Ba3Zn2SnPb3 (Cm)

Ba3Zn2SnPb3 was modelled from Ba3Zn2Sn4 (C2/m) by replacing 75% of the Sn by Pb in an ordered pattern.

We optimised the atoms and lattice with plane-wave PBEsol, keeping the symmetry. For comparison we relaxed it with the machine-learned potential PET-OMAD-S.

Computing times, on virtual CPUs of a shared AMD EPYC server
Method | k-points | One run
PBEsol | 8×8×4 | 2.5 min on 1 CPU
PET-OMAD-S | n/a | under 1 s on 1 CPU
One run is the wall time to compute the 9-atom cell from scratch, at fixed geometry with those k-points, plus any analysis of its bands, orbitals and charges, which differs between methods.

An atom moved by 1.2 Å as the cell relaxed, so its bonds may not be those that it was built with. The density of states is a broadened average over interpolated bands, and can be 20% or more from the value at the Fermi level itself.

Property | PBEsol | PET-OMAD-S
Formation energy (eV/atom) | −0.476 | −0.455
Volume per atom (Å³) | 31.62 | 31.40
Bulk modulus (GPa) | n/a | 27
Density of states within 0.4 eV of E_F (states/eV per atom) | 0.34 | n/a

It has no band gap in PBEsol. r2SCAN in a DFT program has no result, as it relaxes the crystal to another structure. The hybrid HSE06 in a DFT program has no result, as it relaxes the crystal to another structure.

At 0 K, PET-OMAD-S finds no imaginary vibration in a supercell of 36 atoms.

Monoclinic, Cm (No. 8), with a = 12.399 Å, b = 4.883 Å, c = 9.497 Å, β = 98.2°
Zn 2a (0.6523, 0, 0.313), 2a (0.2939, 0, 0.622)
Pb 2a (0.9121, 0, 0.633), 2a (0.0867, 0, 0.416), 2a (0.3153, 0, 0.920)
Sn 2a (0.7289, 0, 0.064)
Ba 2a (0.0226, 0, 0.025), 2a (0.6233, 0, 0.695), 2a (0.3649, 0, 0.312)